Computed properties of PbSiH8 (Amm2)

PbSiH8 was modelled from PbSnH8 (Amm2; itself made from SnH4 by substitution) by replacing Sn by Ge, then replacing Ge by Si.

Method
Quantum ESPRESSO relaxed the cell in PBEsol, with GBRV 1.5 ultrasoft PBEsol pseudopotentials, cutoffs of 40 Ry for the orbitals and 320 Ry for the density, and Gaussian smearing of 0.1 eV. A copy was also relaxed with PBE (GPAW).

Computing times, on virtual CPUs of a shared server
Method | k-points | One run
PBEsol (Quantum ESPRESSO) | 7×8×8 | not given
PBE (GPAW) | 7×8×8 | 1.7 min on 2 CPUs
r2SCAN (GPAW) | 7×8×8 | 3.5 min on 2 CPUs
One run is the wall time to compute the 10-atom cell from scratch, at fixed geometry with those k-points, plus any analysis of its bands, orbitals and charges, which differs between methods.

A machine-learned potential finds that this structure, once disturbed, distorts and gains at least 111 meV per atom. The density of states is a broadened average over interpolated bands, and can be 20% or more from the value at the Fermi level itself.

Properties
Method | Formation energy (eV/atom) | Volume per atom (Å³) | Density of states at E_F (states/eV per atom)
PBEsol | 0.267 | 9.24 | 0.14
PBE | 0.309 | 10.73 | 0.18

It has no band gap in PBEsol, and the states at the Fermi level are mainly Si p and Pb p. The machine-learned potential PET-OMat-S has no result, as its cell changes shape by over a third as it relaxes.

Stability
In PBEsol it is unstable against its elements.

Structure
data_PbSiH8
_symmetry_space_group_name_H-M 'Amm2'
_symmetry_Int_Tables_number 38
_cell_length_a 4.355
_cell_length_b 4.078
_cell_length_c 10.405
_cell_angle_alpha 90
_cell_angle_beta 90
_cell_angle_gamma 90
loop_
_atom_site_label
_atom_site_fract_x
_atom_site_fract_y
_atom_site_fract_z
H1 0 0 0.4665
H2 0.5 0 0.5178
H3 0 0 0.5439
H4 0.5 0 0.4417
H5 0.2478 0 0.0451
H6 0.2417 0 0.9687
Si1 0 0 0.253
Pb1 0.5 0 0.7496